Relaxed structures from a DFT study of Li on Ga's site in ZnInGaO4 (R3m)

They can include metastable forms and reference structures, such as a clean host or a free molecule. Learned potentials proposed many of the starting structures, and made any amorphous part.

A periodic cell (Ga8In9LiO36Zn9, net moment 2 μB), relaxed in DD-RSH-CAM:
63
Lattice="-4.966 -8.6013 0 4.966 -8.6013 0 -1.6553 -4.7785 8.5883" pbc="T T T"
Zn -0.11 -11.402 0.038
Zn -4.95 -8.597 0.015
Zn -1.55 -2.804 0.057
O 1.652 -12.463 0.203
O -1.694 -12.443 0.545
O -0.018 -9.508 0.542
O 3.313 -9.502 0.533
O 0.038 -3.854 0.538
O 0.039 -15.267 0.613
O -3.301 -9.559 0.576
O -1.69 -6.673 0.607
O 1.651 -6.69 0.567
O -0.041 -11.448 2.39
O 3.361 -11.445 2.384
O -0.01 -17.221 2.504
O 1.658 -14.38 2.525
O -1.671 -14.339 2.501
Ga -1.63 -12.403 2.523
O -3.309 -11.472 2.53
Ga -3.305 -9.568 2.53
Ga 0.007 -9.603 2.532
Ga 3.303 -9.597 2.522
O -1.638 -8.617 2.525
O 1.655 -8.614 2.51
Ga 1.655 -6.701 2.53
O 0.018 -5.74 2.511
Ga -0.018 -3.807 2.517
Ga -0.074 -15.335 2.557
Ga -1.578 -6.734 2.556
Li 1.653 -12.293 2.802
O -1.652 -18.159 4.48
O -3.304 -15.301 4.485
O 0.029 -15.284 4.474
O -4.975 -12.436 4.463
O -1.644 -12.439 4.471
O 0.002 -9.569 4.493
O -3.313 -9.542 4.474
O -1.69 -6.674 4.474
O 1.652 -12.472 4.621
In -0.001 -17.196 5.533
In -3.304 -11.478 5.476
In 0.012 -11.485 5.546
In 3.292 -11.486 5.509
In -1.659 -8.608 5.543
In 1.657 -8.609 5.546
In 0 -5.729 5.532
In -1.66 -14.335 5.551
In 1.656 -14.32 5.646
O -4.966 -10.53 6.537
O -1.649 -16.243 6.602
O -3.322 -13.361 6.583
O -0.046 -13.396 6.618
O -1.671 -10.53 6.579
O 1.665 -10.496 6.615
O -3.311 -7.65 6.617
O -0.014 -7.635 6.572
O -1.607 -4.781 6.632
Zn -4.965 -10.645 8.452
Zn -3.319 -13.373 8.568
Zn -0.014 -13.37 8.587
Zn -1.649 -10.521 8.56
Zn 1.645 -10.511 8.583
Zn -0.002 -7.648 8.561

A periodic cell (Ga8In9LiO36Zn9, charge -2), relaxed in DD-RSH-CAM:
63
Lattice="-4.966 -8.6013 0 4.966 -8.6013 0 -1.6553 -4.7785 8.5883" pbc="T T T"
Zn 1.64 -14.306 0.072
Zn 0.013 -11.472 0.083
Zn 3.281 -11.465 0.067
O 1.649 -12.416 0.343
O -0.041 -15.296 0.548
O 3.298 -9.517 0.549
O -1.632 -6.696 0.536
O 0.019 -3.833 0.536
O -1.692 -12.432 0.553
O -3.313 -9.552 0.567
O -0.009 -9.516 0.554
O 1.649 -6.682 0.571
O 0 -17.198 2.504
Ga 0.019 -15.284 2.537
O 1.65 -14.45 2.47
O -1.657 -14.329 2.522
Ga -1.647 -12.398 2.528
Li 1.652 -12.414 2.538
O -3.317 -11.454 2.513
O -0.106 -11.402 2.484
O 3.41 -11.4 2.475
Ga -0.014 -9.571 2.529
Ga 3.318 -9.571 2.537
Ga -3.319 -9.547 2.542
O -1.666 -8.596 2.515
O 1.653 -8.597 2.522
Ga -1.684 -6.678 2.52
Ga 1.651 -6.683 2.529
O -0.006 -5.726 2.502
Ga -0.021 -3.796 2.519
O -1.652 -18.125 4.507
O -3.324 -15.279 4.478
O -0.024 -15.306 4.506
O -4.952 -12.435 4.481
O -1.685 -12.428 4.494
O -3.325 -9.546 4.492
O -0.006 -9.524 4.495
O -1.636 -6.689 4.483
O 1.658 -12.42 4.592
In -1.662 -14.331 5.548
In 1.652 -14.309 5.508
In -3.328 -11.46 5.545
In 0.015 -11.476 5.489
In 3.293 -11.474 5.507
In -1.669 -8.585 5.543
In 1.654 -8.589 5.55
In -0.011 -5.721 5.538
In -0.008 -17.193 5.638
O -1.698 -16.216 6.605
O -3.322 -13.378 6.593
O -0.039 -13.378 6.603
O -4.984 -10.541 6.585
O -1.651 -10.51 6.572
O 1.638 -10.474 6.6
O -3.291 -7.607 6.584
O -0.005 -7.628 6.591
O -1.631 -4.789 6.608
Zn -3.318 -13.373 8.581
Zn -0.009 -13.373 8.576
Zn 3.301 -13.371 8.584
Zn -1.657 -10.508 8.565
Zn 1.648 -10.503 8.573
Zn -0.007 -7.637 8.58

A periodic cell (Ga8In9LiO36Zn9, charge -1, net moment 1 μB), relaxed in DD-RSH-CAM:
63
Lattice="-4.966 -8.6013 0 4.966 -8.6013 0 -1.6553 -4.7785 8.5883" pbc="T T T"
Zn 0 -17.199 0.003
Zn -0.124 -11.393 0.044
Zn 3.288 -5.726 -0.001
Zn -3.319 -5.859 0.057
Zn -1.548 -2.792 0.052
O 1.646 -12.415 0.179
O -0.051 -15.306 0.546
O -0.015 -9.505 0.55
O 3.3 -9.501 0.544
O -1.615 -6.706 0.54
O 0.035 -3.844 0.54
O -1.705 -12.431 0.552
O -3.31 -9.553 0.571
O 1.643 -6.68 0.579
O 1.651 -14.384 2.381
O -0.047 -11.438 2.403
O 3.355 -11.434 2.385
O -0.001 -17.198 2.511
Ga 0.021 -15.271 2.533
O -1.654 -14.325 2.516
Ga -1.636 -12.398 2.532
O -3.319 -11.458 2.523
Ga -3.315 -9.55 2.539
Ga -0.01 -9.581 2.53
Ga 3.307 -9.58 2.532
O -1.665 -8.593 2.523
O 1.651 -8.601 2.512
Ga -1.687 -6.669 2.529
Ga 1.65 -6.682 2.531
O -0.011 -5.723 2.533
Ga -0.03 -3.799 2.53
Li 1.65 -12.417 2.802
O -1.654 -18.153 4.491
O -3.312 -15.289 4.477
O 0.001 -15.288 4.494
O -4.98 -12.407 4.49
O -1.658 -12.419 4.485
O -3.327 -9.543 4.496
O -0.003 -9.548 4.482
O -1.674 -6.681 4.487
O 1.658 -12.423 4.664
In -1.665 -14.332 5.541
In -3.317 -11.461 5.535
In 0.005 -11.461 5.539
In -1.658 -8.592 5.533
In 1.65 -8.593 5.542
In -0.006 -5.728 5.519
In -0.014 -17.193 5.563
In 1.649 -14.319 5.575
In 3.293 -11.46 5.574
O -1.677 -16.23 6.611
O -3.326 -13.372 6.58
O -0.051 -13.383 6.613
O -4.968 -10.516 6.618
O -1.663 -10.504 6.578
O 1.638 -10.46 6.619
O -3.307 -7.637 6.616
O -0.009 -7.63 6.582
O -1.614 -4.795 6.62
Zn -3.32 -13.373 8.567
Zn -0.016 -13.358 8.585
Zn -1.647 -10.513 8.56
Zn -0.008 -7.635 8.569

A periodic cell (Ga8In9LiO36Zn9), relaxed in DD-RSH-CAM:
63
Lattice="-4.966 -8.6013 0 4.966 -8.6013 0 -1.6553 -4.7785 8.5883" pbc="T T T"
Zn -0.256 -11.325 0.05
Zn -3.321 -6.01 0.05
O -0.084 -15.312 0.521
O -1.736 -12.462 0.524
O -0.012 -9.482 0.527
O -1.596 -6.707 0.525
O 0.063 -3.822 0.547
O -3.299 -9.548 0.559
O 3.335 -9.486 0.553
O 1.63 -6.686 0.565
O 2.468 -11.932 1.35
O 1.615 -14.468 2.341
O -0.135 -11.428 2.33
O 3.308 -11.459 2.428
O -0.009 -17.206 2.507
Ga -0.017 -15.297 2.532
O -1.673 -14.338 2.506
Ga -1.675 -12.418 2.531
O -3.326 -11.46 2.519
Ga -3.317 -9.552 2.526
Ga -0.025 -9.587 2.518
Ga 3.288 -9.508 2.505
O -1.668 -8.598 2.525
O 1.634 -8.601 2.497
Ga -1.697 -6.684 2.519
Ga 1.642 -6.693 2.52
O -0.013 -5.74 2.524
Ga 0.023 -3.849 2.501
Li 1.466 -12.52 2.773
O -1.655 -18.183 4.459
O -3.308 -15.306 4.481
O -0.034 -15.308 4.492
O -5.01 -12.376 4.45
O -1.678 -12.43 4.48
O -3.346 -9.556 4.483
O 0 -9.568 4.461
O -1.682 -6.678 4.464
O 1.629 -12.424 4.602
In -0.029 -17.209 5.541
In -1.671 -14.335 5.541
In 1.632 -14.31 5.514
In -3.331 -11.459 5.524
In -0.011 -11.478 5.532
In -1.658 -8.604 5.471
In 1.64 -8.608 5.532
In -0.024 -5.726 5.49
In 3.263 -11.479 5.569
O -3.352 -13.373 6.557
O -0.048 -13.399 6.601
O -1.671 -10.495 6.557
O 1.627 -10.473 6.589
O -3.32 -7.639 6.559
O -0.026 -7.632 6.552
O -1.633 -4.802 6.595
O -1.664 -16.263 6.669
O -4.988 -10.493 6.669
Zn -3.083 -7.5 8.441
Zn -3.316 -13.366 8.54
Zn -1.642 -10.498 8.54
Zn -0.002 -7.625 8.532
Zn -6.608 -13.376 8.562
Zn 0 -13.361 8.569
Zn 1.605 -10.521 8.556
